Crystal record: CsLiAu2S2 (C2/m)

This crystal was built from CsCu3S2 (P-3m1) by replacing Cu by Li, then replacing 66.7% of the Li by Au in an ordered pattern.

PBE: plane-wave DFT (GPAW), gave the structure
mBJ: DFT with a model potential (VASP), at the PBE geometry
PET-OMat-S: machine-learned potential, relaxed for itself

Computing times, on virtual CPUs of a shared server
Method | k-points | One run
PBE (GPAW) | 5×5×4 | 92 s on 2 CPUs
mBJ (VASP) | 5×5×4 | not given
PET-OMat-S | n/a | under 1 s on 1 CPU
One run is the wall time to compute the 6-atom cell from scratch, at fixed geometry with those k-points, plus any analysis of its bands, orbitals and charges, which differs between methods.

The cell's proportions changed by 26% as it relaxed. The formation energy's elemental references include the S8 molecule.

The crystal is monoclinic (C2/m). Its primitive cell in extended XYZ format, in Å:
6
Lattice="3.3006 4.7604 -0.2335 -6.6011 0 0 0 -0.3082 6.2994" pbc="T T T"
S 0 3.061 1.404
S -3.301 1.391 4.662
Li -3.301 0 0
Au -1.65 2.38 -0.117
Au 1.65 2.38 -0.117
Cs 0 -0.154 3.15

Band gap (eV): PBE gives 2.09, mBJ gives 3.13
Formation energy (eV/atom): PBE gives −0.765, PET-OMat-S gives −0.791
Volume per atom (Å³): PBE gives 32.91, PET-OMat-S gives 32.62
Bulk modulus (GPa): PET-OMat-S gives 10
Harmonic-mean electron mass (m_e): PBE gives 0.393, mBJ gives 0.445
Harmonic-mean hole mass (m_e): PBE gives 1.09, mBJ gives 1.48

In PBE the gap is indirect; the valence edge is mainly S p and Au d; the conduction edge is mainly Au p.

At 0 K, PET-OMat-S finds no imaginary vibration in a supercell of 48 atoms.